Magnetic moments of Li2Ni12As7 (P-6)

The starting structure is that of Li2Co12P7 (P-6), with Co replaced by Ni, and P replaced by As.

Method
VASP relaxed the atoms and the lattice in PBE, with PBE PAW potentials (Li_sv, Ni_pv, As), a 520 eV cutoff, Gaussian smearing of 0.1 eV and 3×3×7 k-points along the computed cell's own vectors. The spins are collinear and spin–orbit coupling is left out, so no moment has an orbital part. An atom's moment is the part within a sphere round it, so the atoms' moments needn't add up to the cell's.

Computing times, on virtual CPUs of a shared Intel Xeon server
Method | k-points | Work | Runs | Total CPU time
PBE (VASP) | 3×3×7 | 1 cell of 21 atoms, relaxed | 5 | 2.6 h
A total includes any relaxation, mostly from another method's geometry, and further runs for band edges, spin states, other properties or references, whose cells and meshes can differ.

The PBE formation energy is against the pure elements, each relaxed by the same method, and has no fitted corrections. In a test on known compounds, such values lay typically 0.05 eV per atom from measured enthalpies, and over 0.18 in one case of ten. It doesn't show whether the crystal is stable against other compounds.

Results
Property | Method and value
Net spin moment of the 21-atom cell | PBE gives 0.00 μB
Formation energy | PBE gives −0.360 eV/atom
Volume | PBE gives 13.29 Å³ per atom

In PBE the state given has no atom with a moment of 0.1 μB or more, and no gap or one of under 0.1 eV. Its spins started with sizes of 1.5 μB on Ni. The crystal was first relaxed from a start with parallel spins, and two other patterns of signs were then tried at that geometry. Both ended with much the same moments as the first. An order that wasn't tried may lie lower. The relaxation kept the symmetry of the atoms and their starting spins. Any distortions of under 0.02 Å were then averaged out.

Structure
The crystal is hexagonal (P-6). Its 21-atom cell in fractional coordinates:
a, b, c = 9.352, 9.352, 3.686 Å; α, β, γ = 90°, 90°, 120°
Li 0 0 0
Li 0.3333 0.6667 0.5
Ni 0.2832 0.8979 0
Ni 0.6148 0.7168 0
Ni 0.1021 0.3852 0
Ni 0.7868 0.1729 0
Ni 0.3861 0.2132 0
Ni 0.8271 0.6139 0
Ni 0.7118 0.9527 0.5
Ni 0.241 0.2882 0.5
Ni 0.0473 0.759 0.5
Ni 0.5428 0.1191 0.5
Ni 0.5763 0.4572 0.5
Ni 0.8809 0.4237 0.5
As 0.5364 0.9167 0
As 0.3803 0.4636 0
As 0.0833 0.6197 0
As 0.962 0.2108 0.5
As 0.2488 0.038 0.5
As 0.7892 0.7512 0.5
As 0.6667 0.3333 0

Spin moments in μB, in the same order of atoms:
PBE: 0.00 0.00 0.00 0.00 0.00 0.00 0.00 0.00 0.00 0.00 0.00 0.00 0.00 0.00 0.00 0.00 0.00 0.00 0.00 0.00 0.00